Relaxed structures: Ti2InB2

In Ti2InB2, every Ti atom was replaced by Zr, Nb or Hf. Each began in the structure of Ti2InB2, and the atoms and the lattice relaxed within its symmetry.

Ti2InB2 (Cmmm), relaxed in r2SCAN (our DFT code):
{"group": "Cmmm", "cell": {"a": 3.058, "b": 12.607, "c": 3.273}, "sites": [["B", "4j", 0, 0.2811, 0.5], ["In", "2c", 0, 0.5, 0.5], ["Ti", "4i", 0, 0.1542, 0]]}

Ti2InB2 (Cmmm), relaxed in PBEsol (our DFT code):
{"group": "Cmmm", "cell": {"a": 3.05, "b": 12.403, "c": 3.254}, "sites": [["B", "4j", 0, 0.2822, 0.5], ["In", "2c", 0, 0.5, 0.5], ["Ti", "4i", 0, 0.1534, 0]]}

Ti2InB2 (Cmmm), relaxed in AM05 (VASP):
{"group": "Cmmm", "cell": {"a": 3.055, "b": 12.348, "c": 3.255}, "sites": [["B", "4j", 0, 0.2826, 0.5], ["In", "2c", 0, 0.5, 0.5], ["Ti", "4i", 0, 0.1531, 0]]}

Ti2InB2 (Cmmm), relaxed in r2SCAN-L (VASP):
{"group": "Cmmm", "cell": {"a": 3.051, "b": 12.757, "c": 3.267}, "sites": [["B", "4j", 0, 0.2805, 0.5], ["In", "2c", 0, 0.5, 0.5], ["Ti", "4i", 0, 0.1548, 0]]}

Ti2InB2 (Cmmm), relaxed in r2SCAN+SOC (our DFT code):
{"group": "Cmmm", "cell": {"a": 3.057, "b": 12.61, "c": 3.272}, "sites": [["B", "4j", 0, 0.2811, 0.5], ["In", "2c", 0, 0.5, 0.5], ["Ti", "4i", 0, 0.1542, 0]]}

Ti2InB2 (Cmmm), relaxed in HSE06 (our DFT code):
{"group": "Cmmm", "cell": {"a": 3.043, "b": 12.689, "c": 3.246}, "sites": [["B", "4j", 0, 0.281, 0.5], ["In", "2c", 0, 0.5, 0.5], ["Ti", "4i", 0, 0.1555, 0]]}

Zr2InB2 (Cmmm), relaxed in PBEsol (our DFT code):
{"group": "Cmmm", "cell": {"a": 3.144, "b": 13.731, "c": 3.42}, "sites": [["B", "4j", 0, 0.2759, 0.5], ["In", "2c", 0, 0.5, 0.5], ["Zr", "4i", 0, 0.1502, 0]]}

Zr2InB2 (Cmmm), relaxed in r2SCAN-L (VASP):
{"group": "Cmmm", "cell": {"a": 3.131, "b": 14.511, "c": 3.397}, "sites": [["B", "4j", 0, 0.2732, 0.5], ["In", "2c", 0, 0.5, 0.5], ["Zr", "4i", 0, 0.1526, 0]]}

Zr2InB2 (Cmmm), relaxed in r2SCAN+SOC (our DFT code):
{"group": "Cmmm", "cell": {"a": 3.139, "b": 14.342, "c": 3.408}, "sites": [["B", "4j", 0, 0.2736, 0.5], ["In", "2c", 0, 0.5, 0.5], ["Zr", "4i", 0, 0.1521, 0]]}

Zr2InB2 (Cmmm), relaxed in HSE06 (our DFT code):
{"group": "Cmmm", "cell": {"a": 3.138, "b": 14.257, "c": 3.396}, "sites": [["B", "4j", 0, 0.274, 0.5], ["In", "2c", 0, 0.5, 0.5], ["Zr", "4i", 0, 0.1527, 0]]}

Nb2InB2 (Cmmm), relaxed in PBEsol (our DFT code):
{"group": "Cmmm", "cell": {"a": 3.004, "b": 14.232, "c": 3.157}, "sites": [["B", "4j", 0, 0.2792, 0.5], ["In", "2c", 0, 0.5, 0.5], ["Nb", "4i", 0, 0.1558, 0]]}

Nb2InB2 (Cmmm), relaxed in AM05 (VASP):
{"group": "Cmmm", "cell": {"a": 3.019, "b": 14.119, "c": 3.172}, "sites": [["B", "4j", 0, 0.2796, 0.5], ["In", "2c", 0, 0.5, 0.5], ["Nb", "4i", 0, 0.1555, 0]]}

Nb2InB2 (Cmmm), relaxed in r2SCAN-L (VASP):
{"group": "Cmmm", "cell": {"a": 3.009, "b": 14.53, "c": 3.177}, "sites": [["B", "4j", 0, 0.2782, 0.5], ["In", "2c", 0, 0.5, 0.5], ["Nb", "4i", 0, 0.1566, 0]]}

Nb2InB2 (Cmmm), relaxed in r2SCAN+SOC (our DFT code):
{"group": "Cmmm", "cell": {"a": 3.009, "b": 14.455, "c": 3.175}, "sites": [["B", "4j", 0, 0.2784, 0.5], ["In", "2c", 0, 0.5, 0.5], ["Nb", "4i", 0, 0.1566, 0]]}

Nb2InB2 (Cmmm), relaxed in HSE06 (our DFT code):
{"group": "Cmmm", "cell": {"a": 2.987, "b": 14.508, "c": 3.161}, "sites": [["B", "4j", 0, 0.2783, 0.5], ["In", "2c", 0, 0.5, 0.5], ["Nb", "4i", 0, 0.1571, 0]]}

Hf2InB2 (Cmmm), relaxed in r2SCAN-L (VASP):
{"group": "Cmmm", "cell": {"a": 3.107, "b": 14.365, "c": 3.344}, "sites": [["B", "4j", 0, 0.2751, 0.5], ["Hf", "4i", 0, 0.1544, 0], ["In", "2c", 0, 0.5, 0.5]]}

Hf2InB2 (Cmmm), relaxed in HSE06 (our DFT code):
{"group": "Cmmm", "cell": {"a": 3.116, "b": 14.199, "c": 3.361}, "sites": [["B", "4j", 0, 0.2753, 0.5], ["Hf", "4i", 0, 0.1541, 0], ["In", "2c", 0, 0.5, 0.5]]}

Hf2InB2 (Cmmm), held on the lattice of Ti2InB2, relaxed in r2SCAN (our DFT code):
{"group": "Cmmm", "cell": {"a": 3.058, "b": 12.612, "c": 3.273}, "sites": [["B", "4j", 0, 0.2809, 0.5], ["Hf", "4i", 0, 0.1471, 0], ["In", "2c", 0, 0.5, 0.5]]}

Hf2InB2 (Cmmm), held on the lattice of Ti2InB2, relaxed in PBEsol (our DFT code):
{"group": "Cmmm", "cell": {"a": 3.05, "b": 12.403, "c": 3.254}, "sites": [["B", "4j", 0, 0.2819, 0.5], ["Hf", "4i", 0, 0.1463, 0], ["In", "2c", 0, 0.5, 0.5]]}

Hf2InB2 (Cmmm), held on the lattice of Ti2InB2, relaxed in r2SCAN-L (VASP):
{"group": "Cmmm", "cell": {"a": 3.051, "b": 12.761, "c": 3.267}, "sites": [["B", "4j", 0, 0.2803, 0.5], ["Hf", "4i", 0, 0.1475, 0], ["In", "2c", 0, 0.5, 0.5]]}

Hf2InB2 (Cmmm), held on the lattice of Ti2InB2, relaxed in r2SCAN+SOC (our DFT code):
{"group": "Cmmm", "cell": {"a": 3.057, "b": 12.612, "c": 3.272}, "sites": [["B", "4j", 0, 0.2809, 0.5], ["Hf", "4i", 0, 0.1471, 0], ["In", "2c", 0, 0.5, 0.5]]}

Hf2InB2 (Cmmm), held on the lattice of Ti2InB2, relaxed in HSE06 (our DFT code):
{"group": "Cmmm", "cell": {"a": 3.043, "b": 12.689, "c": 3.246}, "sites": [["B", "4j", 0, 0.2802, 0.5], ["Hf", "4i", 0, 0.1471, 0], ["In", "2c", 0, 0.5, 0.5]]}
